Relaxed structures: FeCoAl2

In FeCoAl2, one Al atom in 16 (next to 2 Co and 6 Fe) was replaced by Ga, Ge or Sn. All runs used one cell of 32 atoms, in which the atoms and the lattice relaxed.

FeCoAl2 (Pmma), spin-polarized, relaxed in r2SCAN:
{"group": "Pmma", "cell": {"a": 4.037, "b": 2.813, "c": 8.051}, "sites": [["Al", "2f", 0.25, 0.5, 0.3749], ["Al", "2f", 0.25, 0.5, 0.8745], ["Co", "2e", 0.25, 0, 0.6228], ["Fe", "2e", 0.25, 0, 0.1251]]}

FeCoAl2 (Pmma), spin-polarized, relaxed in PBEsol:
{"group": "Pmma", "cell": {"a": 4.012, "b": 2.823, "c": 8.022}, "sites": [["Al", "2f", 0.25, 0.5, 0.3741], ["Al", "2f", 0.25, 0.5, 0.8745], ["Co", "2e", 0.25, 0, 0.6228], ["Fe", "2e", 0.25, 0, 0.1246]]}

Ga substituting for Al (next to 2 Co and 6 Fe) in FeCoAl2 (Pmma), 1 in 16, spin-polarized, relaxed in r2SCAN (doubtful):
{"group": "Fmm2", "cell": {"a": 8.152, "b": 11.267, "c": 16.317}, "sites": [["Al", "4a", 0, 0, 0.0631], ["Al", "4a", 0, 0, 0.3097], ["Al", "4a", 0, 0, 0.5593], ["Al", "8b", 0.25, 0.25, 0.1839], ["Al", "8b", 0.25, 0.25, 0.4399], ["Al", "8c", 0, 0.2479, 0.5621], ["Al", "8c", 0, 0.2497, 0.3132], ["Al", "8d", 0.2352, 0, 0.1834], ["Al", "8d", 0.2496, 0, 0.9402], ["Co", "8c", 0, 0.1246, 0.4372], ["Co", "8c", 0, 0.1266, 0.9397], ["Co", "16e", 0.2493, 0.1256, 0.0609], ["Fe", "8c", 0, 0.1112, 0.6897], ["Fe", "8c", 0, 0.1313, 0.1862], ["Fe", "16e", 0.2487, 0.1265, 0.8128], ["Ga", "4a", 0, 0, 0.8218]]}

Ga substituting for Al (next to 2 Co and 6 Fe) in FeCoAl2 (Pmma), 1 in 16, spin-polarized, relaxed in PBEsol:
{"group": "Fmm2", "cell": {"a": 8.026, "b": 11.293, "c": 16.05}, "sites": [["Al", "4a", 0, 0, 0.063], ["Al", "4a", 0, 0, 0.3117], ["Al", "4a", 0, 0, 0.5628], ["Al", "8b", 0.25, 0.25, 0.1874], ["Al", "8b", 0.25, 0.25, 0.4368], ["Al", "8c", 0, 0.2477, 0.3127], ["Al", "8c", 0, 0.2497, 0.563], ["Al", "8d", 0.2463, 0, 0.1865], ["Al", "8d", 0.249, 0, 0.4376], ["Co", "8c", 0, 0.1249, 0.4385], ["Co", "8c", 0, 0.1253, 0.9386], ["Co", "16e", 0.2499, 0.1253, 0.5614], ["Fe", "8c", 0, 0.1229, 0.6888], ["Fe", "8c", 0, 0.1265, 0.1869], ["Fe", "16e", 0.2478, 0.1243, 0.8123], ["Ga", "4a", 0, 0, 0.8142]]}

Ge substituting for Al (next to 2 Co and 6 Fe) in FeCoAl2 (Pmma), 1 in 16, spin-polarized, relaxed in r2SCAN (doubtful: the cells may be in different spin or electronic states, so their differences needn't come from the stated change):
{"group": "Fmm2", "cell": {"a": 8.05, "b": 11.303, "c": 16.128}, "sites": [["Al", "4a", 0, 0, 0.063], ["Al", "4a", 0, 0, 0.3111], ["Al", "4a", 0, 0, 0.5589], ["Al", "8b", 0.25, 0.25, 0.1888], ["Al", "8b", 0.25, 0.25, 0.436], ["Al", "8c", 0, 0.2455, 0.3132], ["Al", "8c", 0, 0.2493, 0.5621], ["Al", "8d", 0.2357, 0, 0.1866], ["Al", "8d", 0.2472, 0, 0.4379], ["Co", "8c", 0, 0.125, 0.9387], ["Co", "8c", 0, 0.1254, 0.4385], ["Co", "16e", 0.2498, 0.1256, 0.0614], ["Fe", "8c", 0, 0.1124, 0.6883], ["Fe", "8c", 0, 0.13, 0.1856], ["Fe", "16e", 0.2452, 0.1233, 0.8131], ["Ge", "4a", 0, 0, 0.8183]]}

Ge substituting for Al (next to 2 Co and 6 Fe) in FeCoAl2 (Pmma), 1 in 16, spin-polarized, relaxed in PBEsol:
{"group": "Fmm2", "cell": {"a": 8.018, "b": 11.285, "c": 16.043}, "sites": [["Al", "4a", 0, 0, 0.0627], ["Al", "4a", 0, 0, 0.3115], ["Al", "4a", 0, 0, 0.5632], ["Al", "8b", 0.25, 0.25, 0.1881], ["Al", "8b", 0.25, 0.25, 0.4364], ["Al", "8c", 0, 0.2455, 0.3125], ["Al", "8c", 0, 0.2495, 0.5631], ["Al", "8d", 0.2448, 0, 0.1859], ["Al", "8d", 0.2475, 0, 0.4384], ["Co", "8c", 0, 0.1243, 0.9376], ["Co", "8c", 0, 0.125, 0.4387], ["Co", "16e", 0.2499, 0.1256, 0.5613], ["Fe", "8c", 0, 0.122, 0.6894], ["Fe", "8c", 0, 0.1266, 0.1864], ["Fe", "16e", 0.2451, 0.123, 0.8127], ["Ge", "4a", 0, 0, 0.8132]]}

Sn substituting for Al (next to 2 Co and 6 Fe) in FeCoAl2 (Pmma), 1 in 16, spin-polarized, relaxed in r2SCAN (doubtful):
{"group": "Fmm2", "cell": {"a": 8.187, "b": 11.476, "c": 16.389}, "sites": [["Al", "4a", 0, 0, 0.0579], ["Al", "4a", 0, 0, 0.3186], ["Al", "4a", 0, 0, 0.5626], ["Al", "8b", 0.25, 0.25, 0.1841], ["Al", "8b", 0.25, 0.25, 0.4408], ["Al", "8c", 0, 0.2472, 0.3142], ["Al", "8c", 0, 0.2488, 0.0613], ["Al", "8d", 0.2415, 0, 0.6826], ["Al", "8d", 0.2456, 0, 0.4413], ["Co", "8c", 0, 0.1257, 0.4395], ["Co", "8c", 0, 0.127, 0.9398], ["Co", "16e", 0.2496, 0.1253, 0.5614], ["Fe", "8c", 0, 0.1131, 0.187], ["Fe", "8c", 0, 0.1325, 0.6846], ["Fe", "16e", 0.2467, 0.1285, 0.3134], ["Sn", "4a", 0, 0, 0.8115]]}

Sn substituting for Al (next to 2 Co and 6 Fe) in FeCoAl2 (Pmma), 1 in 16, spin-polarized, relaxed in PBEsol:
{"group": "Fmm2", "cell": {"a": 8.073, "b": 11.354, "c": 16.137}, "sites": [["Al", "4a", 0, 0, 0.0629], ["Al", "4a", 0, 0, 0.3131], ["Al", "4a", 0, 0, 0.5629], ["Al", "8b", 0.25, 0.25, 0.1873], ["Al", "8b", 0.25, 0.25, 0.4373], ["Al", "8c", 0, 0.2479, 0.3123], ["Al", "8c", 0, 0.2497, 0.0629], ["Al", "8d", 0.2457, 0, 0.4387], ["Al", "8d", 0.248, 0, 0.1857], ["Co", "8c", 0, 0.1257, 0.4389], ["Co", "8c", 0, 0.1269, 0.941], ["Co", "16e", 0.25, 0.1254, 0.5613], ["Fe", "8c", 0, 0.1241, 0.1873], ["Fe", "8c", 0, 0.1277, 0.6846], ["Fe", "16e", 0.2459, 0.1267, 0.3128], ["Sn", "4a", 0, 0, 0.8123]]}
